Relaxed structures: WMoO6

A uniaxial stress strained WMoO6 along [100]. Positive strain is tensile. Indices refer to the conventional cell of the ordered crystal (P21). The atoms and the rest of the lattice relaxed, so that the only stress is the imposed one.

WMoO6 (P21), relaxed in r2SCAN (VASP):
{"group": "P2_1", "cell": {"a": 3.931, "b": 7.432, "c": 7.539, "beta": 90.04}, "sites": [["Mo", "2a", 0.072, 0.729, 0.524], ["O", "2a", 0.0009, 0.0036, 0.9618], ["O", "2a", 0.0061, 0.2934, 0.7405], ["O", "2a", 0.0079, 0.7133, 0.757], ["O", "2a", 0.008, 0.5006, 0.4618], ["O", "2a", 0.4902, 0.7555, 0.0101], ["O", "2a", 0.4909, 0.2485, 0.4895], ["W", "2a", 0.0604, 0.2561, 0.9736]]}

WMoO6 (P21), +0.75% uniaxial strain along [100], relaxed in r2SCAN (VASP) (doubtful: the cells may differ in a second way, such as a distortion that only some of them made, so their differences needn't come from the stated change):
{"group": "P2_1", "cell": {"a": 3.961, "b": 7.577, "c": 7.345, "beta": 90.0}, "sites": [["Mo", "2a", 0.0752, 0.2156, 0.5015], ["O", "2a", 0.0013, 0.7918, 0.7458], ["O", "2a", 0.0025, 0.2111, 0.7513], ["O", "2a", 0.0062, 0.0113, 0.04], ["O", "2a", 0.0119, 0.9913, 0.4579], ["O", "2a", 0.491, 0.2648, 0.0004], ["O", "2a", 0.4914, 0.7355, 0.4996], ["W", "2a", 0.0641, 0.7785, 0.9973]]}

WMoO6 (P21), +0.75% uniaxial strain along [100], relaxed in PBEsol (VASP) (doubtful: the cells may differ in a second way, such as a distortion that only some of them made, so their differences needn't come from the stated change):
{"group": "P2_1", "cell": {"a": 3.925, "b": 7.6, "c": 7.396, "beta": 90.01}, "sites": [["Mo", "2a", 0.0704, 0.2172, 0.5025], ["O", "2a", 0.0015, 0.7826, 0.7459], ["O", "2a", 0.0019, 0.2205, 0.7508], ["O", "2a", 0.005, 0.0114, 0.0306], ["O", "2a", 0.01, 0.9912, 0.468], ["O", "2a", 0.489, 0.2638, 0.0005], ["O", "2a", 0.4898, 0.7366, 0.4995], ["W", "2a", 0.0583, 0.7767, 0.9965]]}

WMoO6 (P21), +1.5% uniaxial strain along [100], relaxed in r2SCAN (VASP) (doubtful: the cells may differ in a second way, such as a distortion that only some of them made, so their differences needn't come from the stated change):
{"group": "P2_1", "cell": {"a": 3.991, "b": 7.552, "c": 7.337, "beta": 90.0}, "sites": [["Mo", "2a", 0.0778, 0.7165, 0.5007], ["O", "2a", 0.0008, 0.2923, 0.7458], ["O", "2a", 0.0027, 0.711, 0.7513], ["O", "2a", 0.006, 0.5115, 0.0403], ["O", "2a", 0.0121, 0.4913, 0.4576], ["O", "2a", 0.4924, 0.7651, 0.0005], ["O", "2a", 0.4924, 0.235, 0.4996], ["W", "2a", 0.067, 0.2773, 0.9979]]}

WMoO6 (P21), +1.5% uniaxial strain along [100], relaxed in PBEsol (VASP) (doubtful: the cells may differ in a second way, such as a distortion that only some of them made, so their differences needn't come from the stated change):
{"group": "P2_1", "cell": {"a": 3.954, "b": 7.568, "c": 7.384, "beta": 90.0}, "sites": [["Mo", "2a", 0.0734, 0.2182, 0.502], ["O", "2a", 0.0013, 0.7846, 0.7458], ["O", "2a", 0.002, 0.219, 0.7509], ["O", "2a", 0.0048, 0.0114, 0.0324], ["O", "2a", 0.0102, 0.9912, 0.4662], ["O", "2a", 0.4898, 0.2641, 0.0008], ["O", "2a", 0.4907, 0.7362, 0.4993], ["W", "2a", 0.062, 0.7752, 0.9968]]}

WMoO6 (P21), +2.25% uniaxial strain along [100], relaxed in r2SCAN (VASP) (doubtful: the cells may differ in a second way, such as a distortion that only some of them made, so their differences needn't come from the stated change):
{"group": "P2_1", "cell": {"a": 4.02, "b": 7.528, "c": 7.33, "beta": 90.0}, "sites": [["Mo", "2a", 0.0802, 0.7825, 0.4998], ["O", "2a", 0.0004, 0.2072, 0.2542], ["O", "2a", 0.0028, 0.7891, 0.2488], ["O", "2a", 0.0057, 0.9885, 0.9593], ["O", "2a", 0.0123, 0.0087, 0.5427], ["O", "2a", 0.4936, 0.2653, 0.5004], ["O", "2a", 0.4938, 0.7347, 0.9993], ["W", "2a", 0.0697, 0.224, 0.0017]]}

WMoO6 (P21), +2.25% uniaxial strain along [100], relaxed in PBEsol (VASP) (doubtful: the cells may differ in a second way, such as a distortion that only some of them made, so their differences needn't come from the stated change):
{"group": "P2_1", "cell": {"a": 3.983, "b": 7.542, "c": 7.375, "beta": 90.0}, "sites": [["Mo", "2a", 0.0761, 0.7807, 0.4985], ["O", "2a", 0.0011, 0.2141, 0.2543], ["O", "2a", 0.0021, 0.7817, 0.2491], ["O", "2a", 0.0046, 0.9887, 0.9666], ["O", "2a", 0.0103, 0.0087, 0.5348], ["O", "2a", 0.491, 0.7358, 0.999], ["O", "2a", 0.4918, 0.264, 0.5008], ["W", "2a", 0.0652, 0.2263, 0.0028]]}

WMoO6 (P21), +2.25% uniaxial strain along [100], other dimensions held, relaxed in r2SCAN (VASP):
{"group": "P2_1", "cell": {"a": 4.02, "b": 7.431, "c": 7.539, "beta": 90.04}, "sites": [["Mo", "2a", 0.0779, 0.7304, 0.5236], ["O", "2a", 0.0005, 0.004, 0.9671], ["O", "2a", 0.0063, 0.2878, 0.7401], ["O", "2a", 0.0084, 0.4998, 0.4674], ["O", "2a", 0.0087, 0.7193, 0.7575], ["O", "2a", 0.4947, 0.7557, 0.0121], ["O", "2a", 0.4959, 0.246, 0.4878], ["W", "2a", 0.0684, 0.2571, 0.9746]]}

WMoO6 (P21), +2.25% uniaxial strain along [100], other dimensions held, relaxed in PBEsol (VASP) (doubtful: a control may not isolate what it is meant to, or may not be quite as described):
{"group": "P2_1", "cell": {"a": 3.983, "b": 7.49, "c": 7.577, "beta": 90.03}, "sites": [["Mo", "2a", 0.0736, 0.732, 0.5235], ["O", "2a", 0.0006, 0.0045, 0.9857], ["O", "2a", 0.006, 0.2684, 0.7399], ["O", "2a", 0.0069, 0.7388, 0.7574], ["O", "2a", 0.0076, 0.499, 0.4871], ["O", "2a", 0.4919, 0.7553, 0.0114], ["O", "2a", 0.4941, 0.2468, 0.4882], ["W", "2a", 0.0638, 0.2552, 0.9759]]}
